Computed properties of Ba4Se2STe (Pmmm)

Ba4Se2STe was built from Ba4Se3Te (Pmmm) by replacing 33.3% of the Se by S in an ordered pattern.

We optimised the atoms and lattice with plane-wave HSE06 in our DFT code, keeping the symmetry. For comparison we relaxed it with r2SCAN (our DFT code) and the machine-learned potential MACE-MPA-0.

Computing times, on virtual CPUs of a shared Intel Xeon server
Method | k-points | One run
HSE06 (our DFT code) | 5×4×3 | 5.1 min on 2 CPUs
r2SCAN (our DFT code) | 5×4×3 | 3 min on 1 CPU
mBJ (VASP) | 5×4×3 | not given
MGGAC (VASP) | 5×4×3 | not given
r2SCAN50 (VASP) | 3×2×2 | not given
MACE-MPA-0 | n/a | under 1 s on 1 CPU
One run is the wall time to compute the 8-atom cell from scratch, at fixed geometry with those k-points, plus any analysis of its bands, orbitals and charges, which differs between methods.

Spin-orbit coupling is left out of the properties listed below, though the crystal holds Te. The formation energy's elemental references include the S8 molecule.

data_Ba4Se2STe
_symmetry_space_group_name_H-M 'Pmmm'
_symmetry_Int_Tables_number 47
_cell_length_a 4.7
_cell_length_b 6.718
_cell_length_c 9.469
_cell_angle_alpha 90
_cell_angle_beta 90
_cell_angle_gamma 90
loop_
_atom_site_label
_atom_site_fract_x
_atom_site_fract_y
_atom_site_fract_z
S1 0 0.5 0.5
Se1 0.5 0 0.2548
Te1 0 0.5 0
Ba1 0 0 0
Ba2 0 0 0.5
Ba3 0.5 0.5 0.2696

At 0 K, HSE06 finds no imaginary vibration at the zone centre. Its HSE06 energy of mixing from Ba4Se3Te and Ba4S3Te in the Pmmm structure is −5 meV/atom.

Band gap (eV): HSE06 gives 2.51, r2SCAN gives 2.11
Formation energy (eV/atom): HSE06 gives −2.217, r2SCAN gives −2.314, MACE-MPA-0 gives −1.983
Volume per atom (Å³): HSE06 gives 37.37, r2SCAN gives 37.62, MACE-MPA-0 gives 37.99
Bulk modulus (GPa): MACE-MPA-0 gives 38

In HSE06 the gap is nearly direct. r2SCAN50 typically makes a semiconductor's gap 2.2 eV too wide. The hybrid r2SCAN50 in the program VASP disagrees on the band gap, giving 4.79 eV. LDA in the program VASP disagrees on the band gap, giving 1.44 eV.